Computed properties of Sr2Pd2Ag (P4/mbm)

The starting structure is a calculated one from the Alexandria database (agm003020865).

Structure relaxed by r2SCAN in our DFT code. Relaxed separately: PBEsol (our DFT code) and the machine-learned potential SevenNet-l3i5.

Computing times, on virtual CPUs of a shared AMD EPYC server
Method | k-points | One run
r2SCAN (our DFT code) | 5×5×8 | 69 s on 1 CPU
r2SCAN (VASP) | 5×5×8 | not given
PBEsol (our DFT code) | 5×5×8 | 42 s on 1 CPU
TM (VASP) | 5×5×8 | not given
r2SCAN+SOC (our DFT code) | 5×5×8 | 91 s on 2 CPUs
HSE06 (our DFT code) | 5×5×8 | 44 s on 8 CPUs
SevenNet-l3i5 | n/a | under 1 s on 1 CPU
One run is the wall time to compute the 10-atom cell from scratch, at fixed geometry with those k-points, plus any analysis of its bands, orbitals and charges, which differs between methods.

The density of states is a broadened average over interpolated bands, and can be 20% or more from the value at the Fermi level itself.

Property | r2SCAN | PBEsol | SevenNet-l3i5
Formation energy (eV/atom) | −0.472 | −0.417 | −0.492
Volume per atom (Å³) | 24.67 | 23.66 | 25.68
Bulk modulus (GPa) | n/a | 55 | 49
Density of states at E_F (states/eV per atom) | 0.47 | 0.49 | n/a
Shear modulus (GPa) | n/a | 18 | 18
Debye temperature from elasticity (K) | n/a | 190 | 190
Highest phonon at Γ (cm⁻¹) | n/a | 168 | 148

It has no band gap in r2SCAN. It has none in HSE06 either. With 6×6×10 k-points in place of 5×5×8, r2SCAN gives a density of states at E_F of 0.43 states/eV per atom.

At 0 K, PBEsol finds no imaginary vibration at the zone centre.

Tetragonal, P4/mbm (No. 127), with a = 7.594 Å, c = 4.277 Å
Sr 4g (0.325, 0.175, 0)
Pd 4h (0.128, 0.372, 1/2)
Ag 2b (0, 0, 1/2)